Relaxed structures: HfO2

A uniaxial stress strained HfO2 along [010]. Positive strain is tensile. The atoms and the rest of the lattice relaxed, so that the only stress is the imposed one.

HfO2 (Pca21), relaxed in vdW-DF (SIESTA):
{"group": "Pca2_1", "cell": {"a": 5.341, "b": 5.102, "c": 5.139}, "sites": [["Hf", "4a", 0.0315, 0.2353, 0.0034], ["O", "4a", 0.1365, 0.4356, 0.3558], ["O", "4a", 0.2237, 0.9653, 0.7521]]}

HfO2 (Pca21), -1% uniaxial strain along [010], relaxed in r2SCAN (VASP):
{"group": "Pca2_1", "cell": {"a": 5.239, "b": 4.958, "c": 5.049}, "sites": [["Hf", "4a", 0.0338, 0.232, 0.0002], ["O", "4a", 0.1323, 0.4288, 0.3623], ["O", "4a", 0.2332, 0.9592, 0.7488]]}

HfO2 (Pca21), -1% uniaxial strain along [010], relaxed in PBEsol (VASP):
{"group": "Pca2_1", "cell": {"a": 5.222, "b": 4.948, "c": 5.033}, "sites": [["Hf", "4a", 0.0342, 0.2313, 0.999], ["O", "4a", 0.1315, 0.427, 0.363], ["O", "4a", 0.2353, 0.9576, 0.7493]]}

HfO2 (Pca21), -1% uniaxial strain along [010], relaxed in vdW-DF (SIESTA):
{"group": "Pca2_1", "cell": {"a": 5.361, "b": 5.051, "c": 5.152}, "sites": [["Hf", "4a", 0.0326, 0.2346, 0.0034], ["O", "4a", 0.1358, 0.435, 0.357], ["O", "4a", 0.2239, 0.9642, 0.7509]]}

HfO2 (Pca21), -2% uniaxial strain along [010], relaxed in r2SCAN (VASP):
{"group": "Pca2_1", "cell": {"a": 5.256, "b": 4.908, "c": 5.061}, "sites": [["Hf", "4a", 0.0346, 0.2311, 0.9998], ["O", "4a", 0.1315, 0.4275, 0.3639], ["O", "4a", 0.2337, 0.9574, 0.7476]]}

HfO2 (Pca21), -2% uniaxial strain along [010], relaxed in PBEsol (VASP):
{"group": "Pca2_1", "cell": {"a": 5.24, "b": 4.898, "c": 5.045}, "sites": [["Hf", "4a", 0.0351, 0.2304, 0.9986], ["O", "4a", 0.1306, 0.4256, 0.3646], ["O", "4a", 0.2358, 0.9556, 0.7481]]}

HfO2 (Pca21), -2% uniaxial strain along [010], relaxed in vdW-DF (SIESTA):
{"group": "Pca2_1", "cell": {"a": 5.374, "b": 5.0, "c": 5.165}, "sites": [["Hf", "4a", 0.0338, 0.2338, 0.0029], ["O", "4a", 0.1349, 0.4335, 0.3589], ["O", "4a", 0.225, 0.9624, 0.7495]]}

HfO2 (Pca21), -3% uniaxial strain along [010], relaxed in r2SCAN (VASP):
{"group": "Pca2_1", "cell": {"a": 5.274, "b": 4.858, "c": 5.074}, "sites": [["Hf", "4a", 0.0356, 0.2301, 0.9993], ["O", "4a", 0.1304, 0.4259, 0.3658], ["O", "4a", 0.2342, 0.9554, 0.7462]]}

HfO2 (Pca21), -3% uniaxial strain along [010], relaxed in PBEsol (VASP):
{"group": "Pca2_1", "cell": {"a": 5.257, "b": 4.848, "c": 5.057}, "sites": [["Hf", "4a", 0.036, 0.2294, 0.9981], ["O", "4a", 0.1296, 0.4239, 0.3665], ["O", "4a", 0.2364, 0.9534, 0.7467]]}

HfO2 (Pca21), -3% uniaxial strain along [010], relaxed in vdW-DF (SIESTA):
{"group": "Pca2_1", "cell": {"a": 5.391, "b": 4.949, "c": 5.179}, "sites": [["Hf", "4a", 0.035, 0.2328, 0.0022], ["O", "4a", 0.1339, 0.4319, 0.3613], ["O", "4a", 0.2258, 0.9604, 0.7479]]}

HfO2 (Pca21), -3% uniaxial strain along [010], other dimensions held, relaxed in r2SCAN (VASP):
{"group": "Pca2_1", "cell": {"a": 5.222, "b": 4.858, "c": 5.037}, "sites": [["Hf", "4a", 0.035, 0.2298, 0.9977], ["O", "4a", 0.1284, 0.423, 0.368], ["O", "4a", 0.2376, 0.9535, 0.7456]]}

HfO2 (Pca21), -3% uniaxial strain along [010], other dimensions held, relaxed in PBEsol (VASP):
{"group": "Pca2_1", "cell": {"a": 5.205, "b": 4.848, "c": 5.021}, "sites": [["Hf", "4a", 0.0355, 0.2291, 0.9965], ["O", "4a", 0.1272, 0.421, 0.3688], ["O", "4a", 0.2392, 0.9518, 0.7459]]}

HfO2 (Pca21), -3% uniaxial strain along [010], other dimensions held, relaxed in vdW-DF (SIESTA):
{"group": "Pca2_1", "cell": {"a": 5.342, "b": 4.949, "c": 5.139}, "sites": [["Hf", "4a", 0.0341, 0.232, 0.9996], ["O", "4a", 0.1316, 0.4276, 0.3644], ["O", "4a", 0.2313, 0.9569, 0.7473]]}
